Relaxed structures: Sr3PbO

Biaxial strain was applied to Sr3PbO in the (110) plane. Positive strain is tensile. Indices refer to the conventional cell of the ordered crystal (Pm-3m). The atoms and the rest of the lattice relaxed, so that the only stress is the imposed one.

Sr3PbO (Pm-3m), relaxed in PBEsol+D3(BJ) (GPAW):
{"group": "Pm-3m", "cell": {"a": 5.05}, "sites": [["O", "1b", 0.5, 0.5, 0.5], ["Pb", "1a", 0, 0, 0], ["Sr", "3c", 0, 0.5, 0.5]]}

Sr3PbO (Pm-3m), relaxed in vdW-DF2 (VASP):
{"group": "Pm-3m", "cell": {"a": 5.282}, "sites": [["O", "1b", 0.5, 0.5, 0.5], ["Pb", "1a", 0, 0, 0], ["Sr", "3c", 0, 0.5, 0.5]]}

Sr3PbO (Pm-3m), relaxed in r2SCAN+rVV10 (our DFT code):
{"group": "Pm-3m", "cell": {"a": 5.14}, "sites": [["O", "1b", 0.5, 0.5, 0.5], ["Pb", "1a", 0, 0, 0], ["Sr", "3c", 0, 0.5, 0.5]]}

Sr3PbO (Pm-3m), relaxed in HISS+SOC (our DFT code):
{"group": "Pm-3m", "cell": {"a": 5.136}, "sites": [["O", "1b", 0.5, 0.5, 0.5], ["Pb", "1a", 0, 0, 0], ["Sr", "3c", 0, 0.5, 0.5]]}

Sr3PbO (Pm-3m), relaxed in AM05 (SIESTA):
{"group": "Pm-3m", "cell": {"a": 5.132}, "sites": [["O", "1b", 0.5, 0.5, 0.5], ["Pb", "1a", 0, 0, 0], ["Sr", "3c", 0, 0.5, 0.5]]}

Sr3PbO (Pm-3m), -2% biaxial strain in the (110) plane, relaxed in r2SCAN (our DFT code):
{"group": "Cmmm", "cell": {"a": 7.162, "b": 7.373, "c": 5.064}, "sites": [["O", "2c", 0, 0.5, 0.5], ["Pb", "2a", 0, 0, 0], ["Sr", "2b", 0, 0.5, 0], ["Sr", "4f", 0.25, 0.25, 0.5]]}

Sr3PbO (Pm-3m), -2% biaxial strain in the (110) plane, relaxed in PBEsol (our DFT code):
{"group": "Cmmm", "cell": {"a": 7.09, "b": 7.301, "c": 5.014}, "sites": [["O", "2c", 0, 0.5, 0.5], ["Pb", "2a", 0, 0, 0], ["Sr", "2b", 0, 0.5, 0], ["Sr", "4f", 0.25, 0.25, 0.5]]}

Sr3PbO (Pm-3m), -2% biaxial strain in the (110) plane, relaxed in vdW-DF2 (VASP):
{"group": "Cmmm", "cell": {"a": 7.321, "b": 7.544, "c": 5.176}, "sites": [["O", "2c", 0, 0.5, 0.5], ["Pb", "2a", 0, 0, 0], ["Sr", "2b", 0, 0.5, 0], ["Sr", "4f", 0.25, 0.25, 0.5]]}

Sr3PbO (Pm-3m), -2% biaxial strain in the (110) plane, relaxed in r2SCAN+rVV10 (our DFT code):
{"group": "Cmmm", "cell": {"a": 7.124, "b": 7.335, "c": 5.037}, "sites": [["O", "2c", 0, 0.5, 0.5], ["Pb", "2a", 0, 0, 0], ["Sr", "2b", 0, 0.5, 0], ["Sr", "4f", 0.25, 0.25, 0.5]]}

Sr3PbO (Pm-3m), -2% biaxial strain in the (110) plane, relaxed in HSE06 (our DFT code):
{"group": "Cmmm", "cell": {"a": 7.163, "b": 7.361, "c": 5.065}, "sites": [["O", "2c", 0, 0.5, 0.5], ["Pb", "2a", 0, 0, 0], ["Sr", "2b", 0, 0.5, 0], ["Sr", "4f", 0.25, 0.25, 0.5]]}

Sr3PbO (Pm-3m), -2% biaxial strain in the (110) plane, relaxed in HISS+SOC (our DFT code):
{"group": "Cmmm", "cell": {"a": 7.119, "b": 7.325, "c": 5.034}, "sites": [["O", "2c", 0, 0.5, 0.5], ["Pb", "2a", 0, 0, 0], ["Sr", "2b", 0, 0.5, 0], ["Sr", "4f", 0.25, 0.25, 0.5]]}

Sr3PbO (Pm-3m), -2% biaxial strain in the (110) plane, relaxed in AM05 (SIESTA):
{"group": "Cmmm", "cell": {"a": 7.113, "b": 7.321, "c": 5.03}, "sites": [["O", "2c", 0, 0.5, 0.5], ["Pb", "2a", 0, 0, 0], ["Sr", "2b", 0, 0.5, 0], ["Sr", "4f", 0.25, 0.25, 0.5]]}

Sr3PbO (Pm-3m), -1% biaxial strain in the (110) plane, relaxed in r2SCAN (our DFT code):
{"group": "Cmmm", "cell": {"a": 7.235, "b": 7.34, "c": 5.116}, "sites": [["O", "2c", 0, 0.5, 0.5], ["Pb", "2a", 0, 0, 0], ["Sr", "2b", 0, 0.5, 0], ["Sr", "4f", 0.25, 0.25, 0.5]]}

Sr3PbO (Pm-3m), -1% biaxial strain in the (110) plane, relaxed in PBEsol (our DFT code):
{"group": "Cmmm", "cell": {"a": 7.163, "b": 7.268, "c": 5.065}, "sites": [["O", "2c", 0, 0.5, 0.5], ["Pb", "2a", 0, 0, 0], ["Sr", "2b", 0, 0.5, 0], ["Sr", "4f", 0.25, 0.25, 0.5]]}

Sr3PbO (Pm-3m), -1% biaxial strain in the (110) plane, relaxed in vdW-DF2 (VASP):
{"group": "Cmmm", "cell": {"a": 7.395, "b": 7.506, "c": 5.229}, "sites": [["O", "2c", 0, 0.5, 0.5], ["Pb", "2a", 0, 0, 0], ["Sr", "2b", 0, 0.5, 0], ["Sr", "4f", 0.25, 0.25, 0.5]]}

Sr3PbO (Pm-3m), -1% biaxial strain in the (110) plane, relaxed in r2SCAN+rVV10 (our DFT code):
{"group": "Cmmm", "cell": {"a": 7.196, "b": 7.302, "c": 5.089}, "sites": [["O", "2c", 0, 0.5, 0.5], ["Pb", "2a", 0, 0, 0], ["Sr", "2b", 0, 0.5, 0], ["Sr", "4f", 0.25, 0.25, 0.5]]}

Sr3PbO (Pm-3m), -1% biaxial strain in the (110) plane, relaxed in HSE06 (our DFT code):
{"group": "Cmmm", "cell": {"a": 7.236, "b": 7.335, "c": 5.116}, "sites": [["O", "2c", 0, 0.5, 0.5], ["Pb", "2a", 0, 0, 0], ["Sr", "2b", 0, 0.5, 0], ["Sr", "4f", 0.25, 0.25, 0.5]]}

Sr3PbO (Pm-3m), -1% biaxial strain in the (110) plane, relaxed in HISS+SOC (our DFT code):
{"group": "Cmmm", "cell": {"a": 7.191, "b": 7.291, "c": 5.085}, "sites": [["O", "2c", 0, 0.5, 0.5], ["Pb", "2a", 0, 0, 0], ["Sr", "2b", 0, 0.5, 0], ["Sr", "4f", 0.25, 0.25, 0.5]]}

Sr3PbO (Pm-3m), -1% biaxial strain in the (110) plane, relaxed in AM05 (SIESTA):
{"group": "Cmmm", "cell": {"a": 7.185, "b": 7.289, "c": 5.081}, "sites": [["O", "2c", 0, 0.5, 0.5], ["Pb", "2a", 0, 0, 0], ["Sr", "2b", 0, 0.5, 0], ["Sr", "4f", 0.25, 0.25, 0.5]]}

Sr3PbO (Pm-3m), +1% biaxial strain in the (110) plane, relaxed in r2SCAN (our DFT code):
{"group": "Cmmm", "cell": {"a": 7.279, "b": 7.381, "c": 5.219}, "sites": [["O", "2c", 0, 0.5, 0.5], ["Pb", "2a", 0, 0, 0], ["Sr", "2b", 0, 0.5, 0], ["Sr", "4f", 0.25, 0.25, 0.5]]}

Sr3PbO (Pm-3m), +1% biaxial strain in the (110) plane, relaxed in PBEsol (our DFT code):
{"group": "Cmmm", "cell": {"a": 7.203, "b": 7.307, "c": 5.167}, "sites": [["O", "2c", 0, 0.5, 0.5], ["Pb", "2a", 0, 0, 0], ["Sr", "2b", 0, 0.5, 0], ["Sr", "4f", 0.25, 0.25, 0.5]]}

Sr3PbO (Pm-3m), +1% biaxial strain in the (110) plane, relaxed in vdW-DF2 (VASP):
{"group": "Cmmm", "cell": {"a": 7.435, "b": 7.545, "c": 5.335}, "sites": [["O", "2c", 0, 0.5, 0.5], ["Pb", "2a", 0, 0, 0], ["Sr", "2b", 0, 0.5, 0], ["Sr", "4f", 0.25, 0.25, 0.5]]}

Sr3PbO (Pm-3m), +1% biaxial strain in the (110) plane, relaxed in r2SCAN+rVV10 (our DFT code):
{"group": "Cmmm", "cell": {"a": 7.239, "b": 7.342, "c": 5.191}, "sites": [["O", "2c", 0, 0.5, 0.5], ["Pb", "2a", 0, 0, 0], ["Sr", "2b", 0, 0.5, 0], ["Sr", "4f", 0.25, 0.25, 0.5]]}

Sr3PbO (Pm-3m), +1% biaxial strain in the (110) plane, relaxed in HSE06 (our DFT code):
{"group": "Cmmm", "cell": {"a": 7.282, "b": 7.382, "c": 5.22}, "sites": [["O", "2c", 0, 0.5, 0.5], ["Pb", "2a", 0, 0, 0], ["Sr", "2b", 0, 0.5, 0], ["Sr", "4f", 0.25, 0.25, 0.5]]}

Sr3PbO (Pm-3m), +1% biaxial strain in the (110) plane, relaxed in HISS+SOC (our DFT code):
{"group": "Cmmm", "cell": {"a": 7.236, "b": 7.337, "c": 5.188}, "sites": [["O", "2c", 0, 0.5, 0.5], ["Pb", "2a", 0, 0, 0], ["Sr", "2b", 0, 0.5, 0], ["Sr", "4f", 0.25, 0.25, 0.5]]}

Sr3PbO (Pm-3m), +1% biaxial strain in the (110) plane, relaxed in AM05 (SIESTA):
{"group": "Cmmm", "cell": {"a": 7.228, "b": 7.331, "c": 5.184}, "sites": [["O", "2c", 0, 0.5, 0.5], ["Pb", "2a", 0, 0, 0], ["Sr", "2b", 0, 0.5, 0], ["Sr", "4f", 0.25, 0.25, 0.5]]}

Sr3PbO (Pm-3m), +2% biaxial strain in the (110) plane, relaxed in r2SCAN (our DFT code):
{"group": "Cmmm", "cell": {"a": 7.252, "b": 7.454, "c": 5.271}, "sites": [["O", "2c", 0, 0.5, 0.5], ["Pb", "2a", 0, 0, 0], ["Sr", "2b", 0, 0.5, 0], ["Sr", "4f", 0.25, 0.25, 0.5]]}

Sr3PbO (Pm-3m), +2% biaxial strain in the (110) plane, relaxed in PBEsol (our DFT code):
{"group": "Cmmm", "cell": {"a": 7.176, "b": 7.38, "c": 5.218}, "sites": [["O", "2c", 0, 0.5, 0.5], ["Pb", "2a", 0, 0, 0], ["Sr", "2b", 0, 0.5, 0], ["Sr", "4f", 0.25, 0.25, 0.5]]}

Sr3PbO (Pm-3m), +2% biaxial strain in the (110) plane, relaxed in PBEsol+D3(BJ) (GPAW):
{"group": "Cmmm", "cell": {"a": 7.084, "b": 7.285, "c": 5.151}, "sites": [["O", "2c", 0, 0.5, 0.5], ["Pb", "2a", 0, 0, 0], ["Sr", "2b", 0, 0.5, 0], ["Sr", "4f", 0.25, 0.25, 0.5]]}

Sr3PbO (Pm-3m), +2% biaxial strain in the (110) plane, relaxed in vdW-DF2 (VASP):
{"group": "Cmmm", "cell": {"a": 7.405, "b": 7.619, "c": 5.388}, "sites": [["O", "2c", 0, 0.5, 0.5], ["Pb", "2a", 0, 0, 0], ["Sr", "2b", 0, 0.5, 0], ["Sr", "4f", 0.25, 0.25, 0.5]]}

Sr3PbO (Pm-3m), +2% biaxial strain in the (110) plane, relaxed in r2SCAN+rVV10 (our DFT code):
{"group": "Cmmm", "cell": {"a": 7.21, "b": 7.415, "c": 5.243}, "sites": [["O", "2c", 0, 0.5, 0.5], ["Pb", "2a", 0, 0, 0], ["Sr", "2b", 0, 0.5, 0], ["Sr", "4f", 0.25, 0.25, 0.5]]}

Sr3PbO (Pm-3m), +2% biaxial strain in the (110) plane, relaxed in HSE06 (our DFT code):
{"group": "Cmmm", "cell": {"a": 7.259, "b": 7.455, "c": 5.271}, "sites": [["O", "2c", 0, 0.5, 0.5], ["Pb", "2a", 0, 0, 0], ["Sr", "2b", 0, 0.5, 0], ["Sr", "4f", 0.25, 0.25, 0.5]]}

Sr3PbO (Pm-3m), +2% biaxial strain in the (110) plane, relaxed in HISS+SOC (our DFT code):
{"group": "Cmmm", "cell": {"a": 7.212, "b": 7.409, "c": 5.239}, "sites": [["O", "2c", 0, 0.5, 0.5], ["Pb", "2a", 0, 0, 0], ["Sr", "2b", 0, 0.5, 0], ["Sr", "4f", 0.25, 0.25, 0.5]]}

Sr3PbO (Pm-3m), +2% biaxial strain in the (110) plane, relaxed in AM05 (SIESTA):
{"group": "Cmmm", "cell": {"a": 7.202, "b": 7.403, "c": 5.235}, "sites": [["O", "2c", 0, 0.5, 0.5], ["Pb", "2a", 0, 0, 0], ["Sr", "2b", 0, 0.5, 0], ["Sr", "4f", 0.25, 0.25, 0.5]]}

Sr3PbO (Pm-3m), +2% biaxial strain in the (110) plane, other dimensions held, relaxed in r2SCAN (our DFT code):
{"group": "Cmmm", "cell": {"a": 7.308, "b": 7.454, "c": 5.271}, "sites": [["O", "2c", 0, 0.5, 0.5], ["Pb", "2a", 0, 0, 0], ["Sr", "2b", 0, 0.5, 0], ["Sr", "4f", 0.25, 0.25, 0.5]]}

Sr3PbO (Pm-3m), +2% biaxial strain in the (110) plane, other dimensions held, relaxed in PBEsol (our DFT code):
{"group": "Cmmm", "cell": {"a": 7.235, "b": 7.38, "c": 5.218}, "sites": [["O", "2c", 0, 0.5, 0.5], ["Pb", "2a", 0, 0, 0], ["Sr", "2b", 0, 0.5, 0], ["Sr", "4f", 0.25, 0.25, 0.5]]}

Sr3PbO (Pm-3m), +2% biaxial strain in the (110) plane, other dimensions held, relaxed in vdW-DF2 (VASP):
{"group": "Cmmm", "cell": {"a": 7.47, "b": 7.619, "c": 5.388}, "sites": [["O", "2c", 0, 0.5, 0.5], ["Pb", "2a", 0, 0, 0], ["Sr", "2b", 0, 0.5, 0], ["Sr", "4f", 0.25, 0.25, 0.5]]}

Sr3PbO (Pm-3m), +2% biaxial strain in the (110) plane, other dimensions held, relaxed in r2SCAN+rVV10 (our DFT code):
{"group": "Cmmm", "cell": {"a": 7.269, "b": 7.415, "c": 5.243}, "sites": [["O", "2c", 0, 0.5, 0.5], ["Pb", "2a", 0, 0, 0], ["Sr", "2b", 0, 0.5, 0], ["Sr", "4f", 0.25, 0.25, 0.5]]}

Sr3PbO (Pm-3m), +2% biaxial strain in the (110) plane, other dimensions held, relaxed in HSE06 (our DFT code):
{"group": "Cmmm", "cell": {"a": 7.309, "b": 7.455, "c": 5.271}, "sites": [["O", "2c", 0, 0.5, 0.5], ["Pb", "2a", 0, 0, 0], ["Sr", "2b", 0, 0.5, 0], ["Sr", "4f", 0.25, 0.25, 0.5]]}

Sr3PbO (Pm-3m), +2% biaxial strain in the (110) plane, other dimensions held, relaxed in HISS+SOC (our DFT code):
{"group": "Cmmm", "cell": {"a": 7.264, "b": 7.409, "c": 5.239}, "sites": [["O", "2c", 0, 0.5, 0.5], ["Pb", "2a", 0, 0, 0], ["Sr", "2b", 0, 0.5, 0], ["Sr", "4f", 0.25, 0.25, 0.5]]}

Sr3PbO (Pm-3m), +2% biaxial strain in the (110) plane, other dimensions held, relaxed in AM05 (SIESTA):
{"group": "Cmmm", "cell": {"a": 7.258, "b": 7.403, "c": 5.235}, "sites": [["O", "2c", 0, 0.5, 0.5], ["Pb", "2a", 0, 0, 0], ["Sr", "2b", 0, 0.5, 0], ["Sr", "4f", 0.25, 0.25, 0.5]]}
